Trigonal Ag3Bi2PSe6 from first principles

Ag3Bi2PSe6 was derived from Ag3Bi2SbS6 (P3m1; itself made from AgBiS2 by substitution) by replacing S by Se, then replacing Sb by P.

r2SCAN: meta-GGA DFT (VASP), gave the structure
PET-MAD-S 1.6: machine-learned potential, relaxed for itself

Computing times, on virtual CPUs of a shared server
Method | k-points | One run
r2SCAN (VASP) | 8×8×2 | 2.5 min on 4 CPUs
PET-MAD-S 1.6 | n/a | under 1 s on 1 CPU
One run is the wall time to compute the 12-atom cell from scratch, at fixed geometry with those k-points, plus any analysis of its bands, orbitals and charges, which differs between methods.

A machine-learned potential finds that this structure, once disturbed, distorts and gains at least 56 meV per atom. The density of states is a broadened average over interpolated bands, and can be 20% or more from the value at the Fermi level itself. The orbitals' densities at the program's own Fermi level add up to more than the r2SCAN density of states. Two such values in three are over 10% too low, and some by half. The formation energy's elemental references include orthorhombic P.

The crystal is trigonal (P-3m1). Its primitive cell in extended XYZ format, in Å:
12
Lattice="3.5024 0 -2.0221 -3.5024 0 -2.0221 0 19.6754 0" pbc="T T T"
Se 1.167 11.484 -2.022
Se 0 14.75 0
Se -1.167 18.33 -2.022
Se 0 4.661 0
Se 1.167 1.898 -2.022
Se -1.167 7.904 -2.022
Ag -1.167 13.117 -2.022
Ag 1.167 6.229 -2.022
Ag 0 0.329 0
P -1.167 3.279 -2.022
Bi 1.167 16.543 -2.022
Bi 0 9.691 0

Formation energy (eV/atom): r2SCAN gives −0.166, PET-MAD-S 1.6 gives −0.173
Volume per atom (Å³): r2SCAN gives 23.22, PET-MAD-S 1.6 gives 23.27
Bulk modulus (GPa): PET-MAD-S 1.6 gives 61
Density of states within 0.4 eV of E_F (states/eV per atom): r2SCAN gives 0.08

It has no band gap in r2SCAN.

At 0 K, PET-MAD-S 1.6 finds it unstable, with imaginary vibration at the zone centre (down to 189i cm⁻¹).